Gd3Pd5RhIn3 (Imm2)

This crystal was built from GdPd2In (Fm-3m) by replacing 16.7% of the Pd by Rh in an ordered pattern.

Method
The DFT code relaxed the cell in PBEsol, with the DFT code's soft PAW datasets, plane waves to 420 eV, Gaussian smearing of 0.1 eV. A copy was also relaxed with the hybrid HSE06 and the machine-learned potential PET-OMat-S.

Computing times, on virtual CPUs of a shared AMD EPYC server
Method | k-points | One run
PBEsol | 6×6×6 | 2.5 min on 2 CPUs
r2SCAN | 6×6×6 | 2.4 min on 2 CPUs
HSE06 | 6×6×6 | 2.9 min on 16 CPUs
PET-OMat-S | n/a | under 1 s on 1 CPU
One run is the wall time to compute the 12-atom cell from scratch, at fixed geometry with those k-points, plus any analysis of its bands, orbitals and charges, which differs between methods.

PBEsol: Without U the 4f levels lie too near the Fermi level. HSE06: An open 4f shell can settle in one of several states, which need not be the lowest. HSE06 tends to make a metal's bands too wide and its moments too large, so a GGA is often nearer to measurement. Bulk Gd3Pd5RhIn3 was computed with parallel spins. At its relaxed geometry under PBEsol, the lower of two antiparallel starts ends within 15 meV per magnetic atom, so the true order is left open.

Structure
The crystal is orthorhombic, Imm2 (No. 44), with a = 4.720 Å, b = 14.229 Å, c = 6.737 Å. Its sites are Rh 2b (1/2, 0, 0.250); Pd 4d (0, 0.1678, 0.752), 4d (0, 0.1658, 0.248), 2b (0, 1/2, 0.251); In 4d (0, 0.3340, 0.500), 2a (0, 0, 0.499); Gd 4d (0, 0.3354, 0.998), 2a (0, 0, 0.004).

Properties
Method | Formation energy (eV/atom) | Spin moment per atom (μB) | Volume per atom (Å³) | Bulk modulus (GPa)
PBEsol | −0.761 | 1.79 | 18.85 | 119
HSE06 | −0.903 | 1.82 | 19.56 | n/a
PET-OMat-S | −0.759 | n/a | 19.88 | 98

It has no band gap in PBEsol. It has none in HSE06 either.

Stability
At 0 K, PBEsol finds no imaginary vibration at the zone centre. Its PBEsol energy of mixing from GdPd2In and GdRh2In in the Fm-3m structure is +10 meV/atom.